Relaxed structures: ZnTe

Films of ZnTe with (10-10) faces were cut to different thicknesses. Each has the bulk's composition, and bare surfaces. The in-plane lattice was held at the bulk's, and all atoms relaxed.

The (10-10) surface of ZnTe (P63mc), 3.7 Å film, relaxed in r2SCAN (VASP):
8
Lattice="4.3151 0 0 0 14.1655 0 0 0 15.4746" pbc="T T F"
Te 0 1.233 6.491
Te 2.158 11.477 6.593
Zn 2.158 14.035 6.844
Zn 0 10.439 7.541
Zn 0 3.357 7.934
Zn 2.158 6.953 8.631
Te 2.158 4.394 8.882
Te 0 8.315 8.984

The (10-10) surface of ZnTe (P63mc), 7.4 Å film, relaxed in r2SCAN (VASP):
16
Lattice="4.3151 0 0 0 14.1655 0 0 0 19.1866" pbc="T T F"
Te 0 0.826 6.248
Zn 0 3.168 7.099
Zn 2.158 14.143 7.539
Te 2.158 4.515 7.634
Te 2.158 11.519 7.571
Zn 2.158 6.968 8.394
Zn 0 10.922 8.871
Te 0 8.141 9.091
Te 2.158 1.059 10.095
Zn 2.158 3.84 10.316
Zn 0 14.051 10.792
Te 0 4.436 11.615
Zn 0 7.061 11.648
Te 0 11.598 11.553
Zn 2.158 10.251 12.088
Te 2.158 7.908 12.938

The (10-10) surface of ZnTe (P63mc), 11.1 Å film, relaxed in r2SCAN (VASP):
24
Lattice="4.3151 0 0 0 14.1655 0 0 0 22.8986" pbc="T T F"
Te 0 0.793 6.219
Zn 0 3.118 7.088
Te 2.158 11.478 7.489
Zn 2.158 14.096 7.511
Te 2.158 4.45 7.692
Zn 2.158 6.919 8.4
Zn 0 11.01 8.84
Te 0 8.152 9.008
Te 2.158 0.904 10.097
Zn 2.158 3.534 10.299
Zn 0 0.09 11.38
Te 0 11.596 11.441
Te 0 4.513 11.457
Zn 0 7.173 11.519
Zn 2.158 10.616 12.6
Te 2.158 7.987 12.802
Te 0 1.069 13.89
Zn 0 3.927 14.058
Zn 2.158 14.001 14.498
Te 2.158 11.533 15.207
Te 2.158 4.395 15.41
Zn 2.158 7.013 15.388
Zn 0 10.201 15.811
Te 0 7.876 16.68
